Relaxed structures: Na3OBr

The amount of S in Na3OBr was varied, by putting it in place of one Br atom in cells of 35 and 20 atoms. In each cell the atoms and the lattice relaxed.

S substituting for Br in Na3OBr (Pm-3m), 14.3% S, spin-polarized, relaxed in PBE (VASP):
{"group": "R-3", "cell": {"a": 17.203, "c": 7.95}, "sites": [["Br", "18f", 0.0473, 0.2384, 0.6646], ["Na", "9e", 0, 0.5, 0], ["Na", "18f", 0.0224, 0.1157, 0.3241], ["Na", "18f", 0.0227, 0.6168, 0.3386], ["Na", "18f", 0.0676, 0.8625, 0.0024], ["O", "3b", 0, 0, 0.5], ["O", "18f", 0.0477, 0.2385, 0.1662], ["S", "3a", 0, 0, 0]]}

S substituting for Br in Na3OBr (Pm-3m), 25% S, spin-polarized, relaxed in PBE (VASP):
{"group": "Im-3m", "cell": {"a": 9.17}, "sites": [["Br", "6b", 0, 0, 0.5], ["Na", "24h", 0, 0.244, 0.244], ["O", "8c", 0.25, 0.25, 0.25], ["S", "2a", 0, 0, 0]]}
